Relaxed structures: B4PAsSb2

One point defect at a time was put into B4PAsSb2: P-on-Sb antisite (site 1 of 2); P interstitial. The perfect cell has 64 atoms. Its lattice was held, and the atoms relaxed.

B4PAsSb2 (Pmm2), relaxed in r2SCAN+rVV10:
{"group": "Pmm2", "cell": {"a": 3.491, "b": 3.494, "c": 9.936}, "sites": [["As", "1d", 0.5, 0.5, 0.8882], ["B", "1b", 0, 0.5, 0.2227], ["B", "1b", 0, 0.5, 0.7717], ["B", "1c", 0.5, 0, 0.0075], ["B", "1c", 0.5, 0, 0.4978], ["P", "1a", 0, 0, 0.1161], ["Sb", "1a", 0, 0, 0.6338], ["Sb", "1d", 0.5, 0.5, 0.3621]]}

A neutral P-on-Sb antisite (site 1 of 2) in B4PAsSb2 (Pmm2), 64-atom cell, relaxed in r2SCAN:
{"group": "Fmm2", "cell": {"a": 13.999, "b": 14.006, "c": 19.919}, "sites": [["As", "4a", 0, 0, 0.4305], ["As", "4a", 0, 0, 0.9312], ["As", "8b", 0.25, 0.25, 0.431], ["As", "8c", 0, 0.2494, 0.9309], ["As", "8d", 0.2495, 0, 0.4309], ["B", "8c", 0, 0.1123, 0.1337], ["B", "8c", 0, 0.1245, 0.8712], ["B", "8c", 0, 0.1254, 0.3709], ["B", "8c", 0, 0.127, 0.6259], ["B", "8d", 0.114, 0, 0.2569], ["B", "8d", 0.1246, 0, 0.4891], ["B", "8d", 0.1253, 0, 0.9894], ["B", "8d", 0.1268, 0, 0.7633], ["B", "16e", 0.1238, 0.2485, 0.99], ["B", "16e", 0.1248, 0.2494, 0.7636], ["B", "16e", 0.2487, 0.124, 0.3705], ["B", "16e", 0.2497, 0.1252, 0.6259], ["P", "4a", 0, 0, 0.1948], ["P", "16e", 0.1225, 0.1248, 0.3151], ["P", "16e", 0.1255, 0.1247, 0.8168], ["Sb", "4a", 0, 0, 0.6937], ["Sb", "8b", 0.25, 0.25, 0.194], ["Sb", "8c", 0, 0.247, 0.1944], ["Sb", "8d", 0.2471, 0, 0.1932], ["Sb", "16e", 0.1232, 0.1229, 0.0603], ["Sb", "16e", 0.125, 0.1254, 0.5579]]}

A neutral P-on-Sb antisite (site 1 of 2) in B4PAsSb2 (Pmm2), 64-atom cell, relaxed in PBEsol:
{"group": "Fmm2", "cell": {"a": 13.937, "b": 13.949, "c": 19.804}, "sites": [["As", "4a", 0, 0, 0.4303], ["As", "4a", 0, 0, 0.931], ["As", "8b", 0.25, 0.25, 0.4308], ["As", "8c", 0, 0.2494, 0.9306], ["As", "8d", 0.2496, 0, 0.4307], ["B", "8c", 0, 0.112, 0.1339], ["B", "8c", 0, 0.1245, 0.871], ["B", "8c", 0, 0.1254, 0.3707], ["B", "8c", 0, 0.1271, 0.626], ["B", "8d", 0.1138, 0, 0.2574], ["B", "8d", 0.1247, 0, 0.4888], ["B", "8d", 0.1253, 0, 0.9892], ["B", "8d", 0.1268, 0, 0.7637], ["B", "16e", 0.1239, 0.2484, 0.9897], ["B", "16e", 0.1248, 0.2495, 0.764], ["B", "16e", 0.2486, 0.124, 0.3702], ["B", "16e", 0.2497, 0.1252, 0.626], ["P", "4a", 0, 0, 0.1951], ["P", "16e", 0.1225, 0.1246, 0.3152], ["P", "16e", 0.1255, 0.1247, 0.8169], ["Sb", "4a", 0, 0, 0.6939], ["Sb", "8b", 0.25, 0.25, 0.1942], ["Sb", "8c", 0, 0.2469, 0.1945], ["Sb", "8d", 0.247, 0, 0.1935], ["Sb", "16e", 0.123, 0.1229, 0.0603], ["Sb", "16e", 0.1251, 0.1254, 0.5577]]}

A neutral P-on-Sb antisite (site 1 of 2) in B4PAsSb2 (Pmm2), 64-atom cell, relaxed in r2SCAN+rVV10:
{"group": "Fmm2", "cell": {"a": 13.965, "b": 13.977, "c": 19.872}, "sites": [["As", "4a", 0, 0, 0.4305], ["As", "4a", 0, 0, 0.9312], ["As", "8b", 0.25, 0.25, 0.431], ["As", "8c", 0, 0.2494, 0.9308], ["As", "8d", 0.2496, 0, 0.4309], ["B", "8c", 0, 0.1122, 0.1337], ["B", "8c", 0, 0.1245, 0.8712], ["B", "8c", 0, 0.1254, 0.3709], ["B", "8c", 0, 0.127, 0.6259], ["B", "8d", 0.1139, 0, 0.257], ["B", "8d", 0.1246, 0, 0.489], ["B", "8d", 0.1253, 0, 0.9894], ["B", "8d", 0.1268, 0, 0.7634], ["B", "16e", 0.1238, 0.2485, 0.9899], ["B", "16e", 0.1248, 0.2494, 0.7637], ["B", "16e", 0.2487, 0.124, 0.3705], ["B", "16e", 0.2497, 0.1252, 0.6259], ["P", "4a", 0, 0, 0.1948], ["P", "16e", 0.1225, 0.1247, 0.3152], ["P", "16e", 0.1255, 0.1247, 0.8168], ["Sb", "4a", 0, 0, 0.6937], ["Sb", "8b", 0.25, 0.25, 0.194], ["Sb", "8c", 0, 0.247, 0.1944], ["Sb", "8d", 0.2471, 0, 0.1933], ["Sb", "16e", 0.1232, 0.123, 0.0603], ["Sb", "16e", 0.125, 0.1254, 0.5578]]}

A neutral P interstitial in B4PAsSb2 (Pmm2), 64-atom cell, spin-polarized, relaxed in r2SCAN:
{"group": "C2", "cell": {"a": 13.999, "b": 19.919, "c": 9.901, "beta": 134.99}, "sites": [["As", "4c", 0.0011, 0.1814, 0.2522], ["As", "4c", 0.003, 0.6761, 0.258], ["As", "4c", 0.24, 0.1826, 0.241], ["As", "4c", 0.2485, 0.1787, 0.7487], ["B", "4c", 0.115, 0.8684, 0.9866], ["B", "4c", 0.1192, 0.1195, 0.4991], ["B", "4c", 0.1192, 0.0112, 0.2461], ["B", "4c", 0.1192, 0.1214, 0.9925], ["B", "4c", 0.1201, 0.2417, 0.2451], ["B", "4c", 0.1201, 0.0128, 0.7379], ["B", "4c", 0.1238, 0.3775, 0.9938], ["B", "4c", 0.1246, 0.7358, 0.7464], ["B", "4c", 0.1251, 0.5137, 0.2523], ["B", "4c", 0.1253, 0.376, 0.5043], ["B", "4c", 0.1257, 0.238, 0.7504], ["B", "4c", 0.1263, 0.619, 0.001], ["B", "4c", 0.1274, 0.8745, 0.5044], ["B", "4c", 0.1279, 0.7349, 0.2552], ["B", "4c", 0.1561, 0.6222, 0.52], ["B", "4c", 0.1677, 0.5093, 0.8079], ["P", "2a", 0, 0.0655, 0], ["P", "2a", 0, 0.5658, 0], ["P", "2b", 0, 0.0656, 0.5], ["P", "4c", 0.0993, 0.5514, 0.5799], ["P", "4c", 0.2344, 0.0662, 0.9744], ["P", "4c", 0.2362, 0.0662, 0.4954], ["Sb", "2a", 0, 0.3119, 0], ["Sb", "2a", 0, 0.7999, 0], ["Sb", "2b", 0, 0.3069, 0.5], ["Sb", "2b", 0, 0.8062, 0.5], ["Sb", "4c", 0.0013, 0.941, 0.7471], ["Sb", "4c", 0.0023, 0.4479, 0.7415], ["Sb", "4c", 0.2331, 0.9366, 0.2311], ["Sb", "4c", 0.2473, 0.4433, 0.2475], ["Sb", "4c", 0.249, 0.3076, 0.4999], ["Sb", "4c", 0.2496, 0.8056, 0.9976]]}

A neutral P interstitial in B4PAsSb2 (Pmm2), 64-atom cell, spin-polarized, relaxed in PBEsol:
{"group": "C2", "cell": {"a": 13.937, "b": 19.804, "c": 9.859, "beta": 134.97}, "sites": [["As", "4c", 0.0012, 0.1813, 0.252], ["As", "4c", 0.0026, 0.6761, 0.2573], ["As", "4c", 0.2402, 0.1825, 0.241], ["As", "4c", 0.2483, 0.1784, 0.7485], ["B", "4c", 0.1135, 0.868, 0.9842], ["B", "4c", 0.1188, 0.1194, 0.4987], ["B", "4c", 0.1195, 0.1213, 0.9929], ["B", "4c", 0.1198, 0.0117, 0.2466], ["B", "4c", 0.1201, 0.2415, 0.2449], ["B", "4c", 0.1203, 0.0131, 0.738], ["B", "4c", 0.123, 0.3779, 0.992], ["B", "4c", 0.1246, 0.7356, 0.7466], ["B", "4c", 0.1251, 0.5144, 0.2524], ["B", "4c", 0.1258, 0.3759, 0.505], ["B", "4c", 0.1259, 0.2377, 0.7505], ["B", "4c", 0.1264, 0.6189, 0.0008], ["B", "4c", 0.1279, 0.8747, 0.5055], ["B", "4c", 0.1281, 0.7344, 0.2557], ["B", "4c", 0.155, 0.6228, 0.5183], ["B", "4c", 0.1682, 0.5093, 0.8075], ["P", "2a", 0, 0.0656, 0], ["P", "2a", 0, 0.566, 0], ["P", "2b", 0, 0.0657, 0.5], ["P", "4c", 0.1, 0.5502, 0.5771], ["P", "4c", 0.2344, 0.0665, 0.9747], ["P", "4c", 0.2365, 0.0664, 0.4957], ["Sb", "2a", 0, 0.3121, 0], ["Sb", "2a", 0, 0.7992, 0], ["Sb", "2b", 0, 0.3067, 0.5], ["Sb", "2b", 0, 0.8063, 0.5], ["Sb", "4c", 0.0008, 0.9414, 0.7461], ["Sb", "4c", 0.0014, 0.4487, 0.739], ["Sb", "4c", 0.2315, 0.9359, 0.2292], ["Sb", "4c", 0.2465, 0.4436, 0.2463], ["Sb", "4c", 0.2491, 0.3074, 0.5], ["Sb", "4c", 0.2499, 0.8057, 0.9976]]}

A neutral P interstitial in B4PAsSb2 (Pmm2), 64-atom cell, spin-polarized, relaxed in r2SCAN+rVV10:
{"group": "C2", "cell": {"a": 13.965, "b": 19.872, "c": 9.879, "beta": 134.98}, "sites": [["As", "4c", 0.0011, 0.1814, 0.2522], ["As", "4c", 0.0029, 0.676, 0.2579], ["As", "4c", 0.24, 0.1826, 0.241], ["As", "4c", 0.2485, 0.1787, 0.7487], ["B", "4c", 0.1147, 0.8683, 0.9861], ["B", "4c", 0.1191, 0.1195, 0.4991], ["B", "4c", 0.1192, 0.0112, 0.2462], ["B", "4c", 0.1193, 0.1214, 0.9925], ["B", "4c", 0.12, 0.2417, 0.2451], ["B", "4c", 0.1201, 0.0129, 0.7378], ["B", "4c", 0.1237, 0.3775, 0.9934], ["B", "4c", 0.1246, 0.7358, 0.7464], ["B", "4c", 0.1251, 0.5138, 0.2523], ["B", "4c", 0.1254, 0.376, 0.5045], ["B", "4c", 0.1257, 0.2379, 0.7504], ["B", "4c", 0.1263, 0.619, 0.0009], ["B", "4c", 0.1275, 0.8745, 0.5047], ["B", "4c", 0.1279, 0.7348, 0.2553], ["B", "4c", 0.156, 0.6223, 0.5197], ["B", "4c", 0.1679, 0.5093, 0.8082], ["P", "2a", 0, 0.0655, 0], ["P", "2a", 0, 0.5659, 0], ["P", "2b", 0, 0.0656, 0.5], ["P", "4c", 0.0995, 0.5512, 0.5797], ["P", "4c", 0.2343, 0.0663, 0.9743], ["P", "4c", 0.2362, 0.0662, 0.4955], ["Sb", "2a", 0, 0.3119, 0], ["Sb", "2a", 0, 0.7997, 0], ["Sb", "2b", 0, 0.3068, 0.5], ["Sb", "2b", 0, 0.8062, 0.5], ["Sb", "4c", 0.0012, 0.941, 0.7469], ["Sb", "4c", 0.0021, 0.448, 0.7411], ["Sb", "4c", 0.2328, 0.9365, 0.2307], ["Sb", "4c", 0.2471, 0.4433, 0.2472], ["Sb", "4c", 0.249, 0.3075, 0.4999], ["Sb", "4c", 0.2497, 0.8056, 0.9976]]}
